Orthorhombic As5P from first principles

The starting structure is that of As (Cmce), with 1/6 of the As replaced by P in one ordered arrangement.

How was it computed?
VASP relaxed the cell in rev-vdW-DF2, with PBE PAW potentials (P, As), a 370 eV cutoff, Gaussian smearing of 0.02 eV. A copy was also relaxed with the machine-learned potential PET-MAD-S 1.6+D3(BJ).

Computing times, on virtual CPUs of a shared Intel Xeon server
Method | k-points | One run
rev-vdW-DF2 (VASP) | 2×7×7 | 3.2 min on 2 CPUs
r2SCAN+D3(BJ) (VASP) | 2×7×7 | 7.3 min on 1 CPU
PET-MAD-S 1.6+D3(BJ) | n/a | under 1 s on 1 CPU
One run is the wall time to compute the 12-atom cell from scratch, at fixed geometry with those k-points, plus any analysis of its bands, orbitals and charges, which differs between methods.

The formation energy's elemental references include orthorhombic P.

Where are the atoms?
{"space_group": "Aem2 (No. 39)", "abc_angstrom": [13.162, 3.696, 10.948], "angles": [90, 90, 90], "sites": [["P", "4c", 0.5966, 0.25, 0.1483], ["As", "4c", 0.1036, 0.25, 0.8564], ["As", "4c", 0.2835, 0.25, 0.1388], ["As", "4c", 0.2325, 0.25, 0.362], ["As", "4c", 0.5649, 0.25, 0.3624], ["As", "4c", 0.065, 0.25, 0.632]]}

What is known of its stability?
At 0 K, local-orbital LDA in the program CP2K finds no imaginary vibration at the zone centre. In rev-vdW-DF2 it is unstable against its elements.

What does the calculation predict?
Property | rev-vdW-DF2 | PET-MAD-S 1.6+D3(BJ)
Formation energy (eV/atom) | 0.048 | 0.018
Volume per atom (Å³) | 22.19 | 22.94
Bulk modulus (GPa) | n/a | 26
Shear modulus (GPa) | n/a | 13
Highest TO phonon at Γ (cm⁻¹) | n/a | 338

It has no band gap in rev-vdW-DF2. Local-orbital LDA in the program CP2K disagrees on the volume per atom, giving 20.32 Å³.